Tetragonal Bi3SbO4Br4 from first principles

Bi3SbO4Br4 was modelled from BiOBr (P4/nmm) by replacing 25% of the Bi by Sb in an ordered pattern.

VASP relaxed the cell in PBE+D3(BJ), with PBE PAW potentials (O, Br, Sb, Bi_d), a 520 eV cutoff, Gaussian smearing of 0.02 eV. A copy was also relaxed with the machine-learned potential SevenNet-l3i5+D3(BJ).

Computing times, on virtual CPUs of a shared server
Method | k-points | Work | Runs | Total CPU time
PBE+D3(BJ) (VASP) | 5×5×5 | 5 cells of 12 atoms, relaxed, some with phonons, elastic constants and permittivity | 146 | 15 h
SevenNet-l3i5+D3(BJ) | n/a | 5 cells of 12 atoms, relaxed, some with phonons and elastic constants | 192 | 5 min
This crystal was computed as one of a series. A total includes any relaxation, mostly from another method's geometry, and further runs for band edges, spin states, other properties or references, whose cells and meshes can differ.

Spin-orbit coupling is left out of the properties listed below, though the crystal holds Bi. The formation energy's elemental references include the Br2 molecule.

Band gap (eV): PBE+D3(BJ) gives 1.67
Formation energy (eV/atom): PBE+D3(BJ) gives −1.291, SevenNet-l3i5+D3(BJ) gives −1.302
Volume per atom (Å³): PBE+D3(BJ) gives 20.67, SevenNet-l3i5+D3(BJ) gives 20.44
Mean static permittivity: PBE+D3(BJ) gives 55.3

In PBE+D3(BJ) the gap is indirect; the valence edge is mainly Br p, O p and Sb s.

At 0 K, PBE+D3(BJ) finds no imaginary vibration at the zone centre. Its PBE+D3(BJ) energy of mixing from BiOBr and SbOBr in the P4/nmm structure is −6 meV/atom.

data_Bi3SbO4Br4
_symmetry_space_group_name_H-M 'I4mm'
_symmetry_Int_Tables_number 107
_cell_length_a 5.518
_cell_length_b 5.518
_cell_length_c 16.291
_cell_angle_alpha 90
_cell_angle_beta 90
_cell_angle_gamma 90
loop_
_atom_site_label
_atom_site_fract_x
_atom_site_fract_y
_atom_site_fract_z
O1 0.2552 0.2552 0.249
Br1 0 0.5 0.0776
Br2 0 0 0.4207
Br3 0 0 0.9244
Sb1 0 0 0.6806
Bi1 0 0 0.167
Bi2 0 0.5 0.328